Computed properties of In6AlP2As5 (Cm)

The starting structure is that of InAs (F-43m), with 2/7 of the As replaced by P and 1/7 of the In replaced by Al in one ordered arrangement.

How was it computed?
We optimised the atoms and lattice with plane-wave PBEsol in VASP, keeping the symmetry. For comparison we relaxed it with the machine-learned potential PET-OMAD-S+D3(BJ).

Computing times, on virtual CPUs of a shared server
Method | k-points | One run
PBEsol (VASP) | 6×6×3 | not given
r2SCAN (GPAW) | 6×6×3 | 46 min on 8 CPUs
PET-OMAD-S+D3(BJ) | n/a | under 1 s on 1 CPU
One run is the wall time to compute the 14-atom cell from scratch, at fixed geometry with those k-points, plus any analysis of its bands, orbitals and charges, which differs between methods.

The formation energy's elemental references include orthorhombic P.

What does the calculation predict?
Formation energy (eV/atom): PBEsol gives −0.226, PET-OMAD-S+D3(BJ) gives −0.163
Bulk modulus (GPa): PET-OMAD-S+D3(BJ) gives 64

The tight-binding model GFN1-xTB has no result, as it failed a test of convergence.

What is known of its stability?
At 0 K, PET-OMAD-S+D3(BJ) finds no imaginary vibration in a supercell of 56 atoms.

Where are the atoms?
The crystal is monoclinic (Cm). Its primitive cell in extended XYZ format, in Å:
14
Lattice="0 -4.2231 0 -9.1842 2.1115 -0.0031 3.8638 0 -9.5882" pbc="T T T"
Al -3.365 -2.112 -7.885
P 1.385 -2.112 -6.835
P -0.97 0 -4.106
As -5.225 -2.112 -9.497
As -3.345 -2.112 -1.361
As -2.055 0 -8.167
As -4.305 -2.112 -5.614
As -6.761 0 -2.789
In 2.437 -2.112 -9.154
In -0.018 0 -6.475
In -2.38 -2.112 -3.809
In -4.851 0 -0.992
In -5.818 0 -5.237
In 0.926 0 -2.409

Al has 4 As at 2.46 to 2.50 Å.